Crystal record: Ga8P3As2Sb3 (P3m1)

The starting structure is that of GaSb (P6_3mc), with 3/8 of the Sb replaced by P and 1/4 of the Sb replaced by As in one ordered arrangement.

VASP relaxed the cell in PBE, with PBE PAW potentials (P, Ga_d, As, Sb), a 520 eV cutoff, Gaussian smearing of 0.02 eV. A copy was also relaxed with the machine-learned potential PET-MAD-S 1.6.

Computing times, on virtual CPUs of a shared server
Method | k-points | One run
PBE (VASP) | 7×7×1 | 5.6 min on 1 CPU
r2SCAN (VASP) | 7×7×1 | 23 min on 2 CPUs
PET-MAD-S 1.6 | n/a | under 1 s on 1 CPU
One run is the wall time to compute the 16-atom cell from scratch, at fixed geometry with those k-points, plus any analysis of its bands, orbitals and charges, which differs between methods.

The formation energy's elemental references include orthorhombic P.

The crystal is trigonal, P3m1 (No. 156), with a = 4.116 Å, c = 27.166 Å. Its sites are P 1a (0, 0, 0.0902), 1b (1/3, 2/3, 0.4641), 1b (1/3, 2/3, 0.9749); Ga 1b (1/3, 2/3, 0.1164), 1a (0, 0, 0.0016), 1b (1/3, 2/3, 0.3759), 1a (0, 0, 0.2386), 1b (1/3, 2/3, 0.6281), 1a (0, 0, 0.4903), 1b (1/3, 2/3, 0.8866), 1a (0, 0, 0.7649); As 1b (1/3, 2/3, 0.2088), 1a (0, 0, 0.8561); Sb 1a (0, 0, 0.3376), 1b (1/3, 2/3, 0.7261), 1a (0, 0, 0.5897).

Formation energy (eV/atom): PBE gives −0.232, PET-MAD-S 1.6 gives −0.323
Volume per atom (Å³): PBE gives 24.91, PET-MAD-S 1.6 gives 24.01
Bulk modulus (GPa): PET-MAD-S 1.6 gives 62

It has no band gap in PBE.

At 0 K, PET-MAD-S 1.6 finds no imaginary vibration in a supercell of 64 atoms.